Relaxed structures: MoRh

A uniaxial stress strained MoRh along [010]. Positive strain is tensile. The atoms and the rest of the lattice relaxed, so that the only stress is the imposed one.

MoRh (Pmma), relaxed in AM05 (VASP):
{"group": "Pmma", "cell": {"a": 4.376, "b": 2.716, "c": 4.771}, "sites": [["Mo", "2e", 0.25, 0, 0.8282], ["Rh", "2f", 0.25, 0.5, 0.327]]}

MoRh (Pmma), relaxed in BEEF-vdW (VASP):
{"group": "Pmma", "cell": {"a": 4.443, "b": 2.761, "c": 4.853}, "sites": [["Mo", "2e", 0.25, 0, 0.8293], ["Rh", "2f", 0.25, 0.5, 0.3266]]}

MoRh (Pmma), -1.2% uniaxial strain along [010], relaxed in PBEsol (our DFT code):
{"group": "Pmma", "cell": {"a": 4.392, "b": 2.688, "c": 4.793}, "sites": [["Mo", "2e", 0.25, 0, 0.8288], ["Rh", "2f", 0.25, 0.5, 0.3274]]}

MoRh (Pmma), -1.2% uniaxial strain along [010], relaxed in r2SCAN (our DFT code):
{"group": "Pmma", "cell": {"a": 4.413, "b": 2.701, "c": 4.825}, "sites": [["Mo", "2e", 0.25, 0, 0.8291], ["Rh", "2f", 0.25, 0.5, 0.3272]]}

MoRh (Pmma), -1.2% uniaxial strain along [010], relaxed in HSE06 (our DFT code):
{"group": "Pmma", "cell": {"a": 4.389, "b": 2.679, "c": 4.804}, "sites": [["Mo", "2e", 0.25, 0, 0.8294], ["Rh", "2f", 0.25, 0.5, 0.327]]}

MoRh (Pmma), -1.2% uniaxial strain along [010], relaxed in HISS (our DFT code):
{"group": "Pmma", "cell": {"a": 4.375, "b": 2.668, "c": 4.795}, "sites": [["Mo", "2e", 0.25, 0, 0.8295], ["Rh", "2f", 0.25, 0.5, 0.3273]]}

MoRh (Pmma), -1.2% uniaxial strain along [010], relaxed in WC (SIESTA):
{"group": "Pmma", "cell": {"a": 4.409, "b": 2.701, "c": 4.813}, "sites": [["Mo", "2e", 0.25, 0, 0.829], ["Rh", "2f", 0.25, 0.5, 0.3275]]}

MoRh (Pmma), +1.2% uniaxial strain along [010], relaxed in PBEsol (our DFT code):
{"group": "Pmma", "cell": {"a": 4.37, "b": 2.754, "c": 4.767}, "sites": [["Mo", "2e", 0.25, 0, 0.828], ["Rh", "2f", 0.25, 0.5, 0.3262]]}

MoRh (Pmma), +1.2% uniaxial strain along [010], relaxed in r2SCAN (our DFT code):
{"group": "Pmma", "cell": {"a": 4.39, "b": 2.767, "c": 4.799}, "sites": [["Mo", "2e", 0.25, 0, 0.8282], ["Rh", "2f", 0.25, 0.5, 0.3259]]}

MoRh (Pmma), +1.2% uniaxial strain along [010], relaxed in HSE06 (our DFT code):
{"group": "Pmma", "cell": {"a": 4.366, "b": 2.744, "c": 4.779}, "sites": [["Mo", "2e", 0.25, 0, 0.8289], ["Rh", "2f", 0.25, 0.5, 0.3255]]}

MoRh (Pmma), +1.2% uniaxial strain along [010], relaxed in HISS (our DFT code):
{"group": "Pmma", "cell": {"a": 4.35, "b": 2.733, "c": 4.77}, "sites": [["Mo", "2e", 0.25, 0, 0.8289], ["Rh", "2f", 0.25, 0.5, 0.3257]]}

MoRh (Pmma), +1.2% uniaxial strain along [010], relaxed in WC (SIESTA):
{"group": "Pmma", "cell": {"a": 4.387, "b": 2.766, "c": 4.785}, "sites": [["Mo", "2e", 0.25, 0, 0.8279], ["Rh", "2f", 0.25, 0.5, 0.3261]]}

MoRh (Pmma), +2.4% uniaxial strain along [010], relaxed in PBEsol (our DFT code):
{"group": "Pmma", "cell": {"a": 4.358, "b": 2.786, "c": 4.754}, "sites": [["Mo", "2e", 0.25, 0, 0.8276], ["Rh", "2f", 0.25, 0.5, 0.3253]]}

MoRh (Pmma), +2.4% uniaxial strain along [010], relaxed in AM05 (VASP):
{"group": "Pmma", "cell": {"a": 4.353, "b": 2.782, "c": 4.745}, "sites": [["Mo", "2e", 0.25, 0, 0.8274], ["Rh", "2f", 0.25, 0.5, 0.3254]]}

MoRh (Pmma), +2.4% uniaxial strain along [010], relaxed in BEEF-vdW (VASP):
{"group": "Pmma", "cell": {"a": 4.419, "b": 2.827, "c": 4.828}, "sites": [["Mo", "2e", 0.25, 0, 0.8284], ["Rh", "2f", 0.25, 0.5, 0.3251]]}

MoRh (Pmma), +2.4% uniaxial strain along [010], relaxed in r2SCAN (our DFT code):
{"group": "Pmma", "cell": {"a": 4.377, "b": 2.8, "c": 4.787}, "sites": [["Mo", "2e", 0.25, 0, 0.8279], ["Rh", "2f", 0.25, 0.5, 0.3252]]}

MoRh (Pmma), +2.4% uniaxial strain along [010], relaxed in HSE06 (our DFT code):
{"group": "Pmma", "cell": {"a": 4.351, "b": 2.777, "c": 4.768}, "sites": [["Mo", "2e", 0.25, 0, 0.8287], ["Rh", "2f", 0.25, 0.5, 0.3244]]}

MoRh (Pmma), +2.4% uniaxial strain along [010], relaxed in HISS (our DFT code):
{"group": "Pmma", "cell": {"a": 4.334, "b": 2.765, "c": 4.761}, "sites": [["Mo", "2e", 0.25, 0, 0.829], ["Rh", "2f", 0.25, 0.5, 0.3249]]}

MoRh (Pmma), +2.4% uniaxial strain along [010], relaxed in WC (SIESTA):
{"group": "Pmma", "cell": {"a": 4.373, "b": 2.799, "c": 4.772}, "sites": [["Mo", "2e", 0.25, 0, 0.8275], ["Rh", "2f", 0.25, 0.5, 0.3253]]}

MoRh (Pmma), +2.4% uniaxial strain along [010], other dimensions held, relaxed in PBEsol (our DFT code):
{"group": "Pmma", "cell": {"a": 4.382, "b": 2.786, "c": 4.78}, "sites": [["Mo", "2e", 0.25, 0, 0.8278], ["Rh", "2f", 0.25, 0.5, 0.3254]]}

MoRh (Pmma), +2.4% uniaxial strain along [010], other dimensions held, relaxed in r2SCAN (our DFT code):
{"group": "Pmma", "cell": {"a": 4.403, "b": 2.8, "c": 4.811}, "sites": [["Mo", "2e", 0.25, 0, 0.8281], ["Rh", "2f", 0.25, 0.5, 0.3252]]}

MoRh (Pmma), +2.4% uniaxial strain along [010], other dimensions held, relaxed in HSE06 (our DFT code):
{"group": "Pmma", "cell": {"a": 4.377, "b": 2.777, "c": 4.791}, "sites": [["Mo", "2e", 0.25, 0, 0.8288], ["Rh", "2f", 0.25, 0.5, 0.3246]]}

MoRh (Pmma), +2.4% uniaxial strain along [010], other dimensions held, relaxed in HISS (our DFT code):
{"group": "Pmma", "cell": {"a": 4.363, "b": 2.765, "c": 4.781}, "sites": [["Mo", "2e", 0.25, 0, 0.829], ["Rh", "2f", 0.25, 0.5, 0.325]]}

MoRh (Pmma), +2.4% uniaxial strain along [010], other dimensions held, relaxed in WC (SIESTA):
{"group": "Pmma", "cell": {"a": 4.398, "b": 2.799, "c": 4.799}, "sites": [["Mo", "2e", 0.25, 0, 0.8278], ["Rh", "2f", 0.25, 0.5, 0.3254]]}
